Crystal record: Mg3Pt2Cu (P4/mmm)

This crystal was derived from Mg3Rh2Cu (P4/mmm) by replacing Rh by Pt.

How was it computed?
Structure relaxed by r2SCAN in our DFT code. Relaxed separately: the hybrid HSE06 (our DFT code).

Computing times, on virtual CPUs of a shared AMD EPYC server
Method | k-points | One run
r2SCAN (our DFT code) | 11×11×4 | 25 s on 1 CPU
rSCAN (VASP) | 11×11×4 | not given
HSE06 (our DFT code) | 9×9×3 | 42 s on 2 CPUs
One run is the wall time to compute the 6-atom cell from scratch, at fixed geometry with those k-points, plus any analysis of its bands, orbitals and charges, which differs between methods.

The plasma energy is the unscreened one, from the bands' slopes on the Fermi surface, which was sampled on a fine grid of its own, and not on the k-mesh. It is not the plasmon's energy, which is shifted by transitions between bands. Among metals that have been measured, Drude fits to optical data mostly come within 10% of such values for simple and noble metals. They are up to about 40% lower for transition metals and their compounds, and lower still for strongly correlated ones. The mean over directions is a root mean square. Spin-orbit coupling can matter with Pt: in tests on metals with 5d elements, it lowered the plasma energy by 5% typically and 17% at most. The product ρλ of resistivity and mean free path follows from the Fermi surface alone, which was sampled on a fine grid of its own, and not on the k-mesh. It assumes one mean free path λ for all electrons, and gives neither ρ nor λ by itself. The smaller it is, the less resistivity a thin film's or wire's surfaces add. As a guide to real films it is rough: among metals that have been measured, fits to resistivity against thickness match it for some, and are larger for most, at times tenfold. The mean over directions is a harmonic one. Spin-orbit coupling can matter with Pt: in tests on W and Pt, it raised ρλ by 10 to 25%. HSE06 tends to make a metal's bands too wide and its moments too large, so a GGA is often nearer to measurement.

Where are the atoms?
The crystal is tetragonal (P4/mmm). Its primitive cell in fractional coordinates:
a, b, c = 3.033, 3.033, 10.021 Å; α, β, γ = 90°, 90°, 90°
Mg 0 0 0
Mg 0 0 0.3333
Mg 0 0 0.6667
Cu 0.5 0.5 0.5
Pt 0.5 0.5 0.1685
Pt 0.5 0.5 0.8315

What does the calculation predict?
Property | Method and value
Formation energy (eV/atom) | r2SCAN gives −0.624, HSE06 gives −0.690
Volume per atom (Å³) | r2SCAN gives 15.37, HSE06 gives 15.57
Drude plasma energy (mean over directions), in eV | r2SCAN gives 6.56
Resistivity times mean free path, ρλ (mean over directions), in 10⁻¹⁶ Ω m² | r2SCAN gives 12.1

It has no band gap in r2SCAN. It has none in HSE06 either.

What is known of its stability?
At 0 K, PBEsol in our DFT code finds an imaginary vibration in a supercell of 192 atoms, which may only come from too few k-points, though PBEsol in the program VASP finds no imaginary vibration at the zone centre.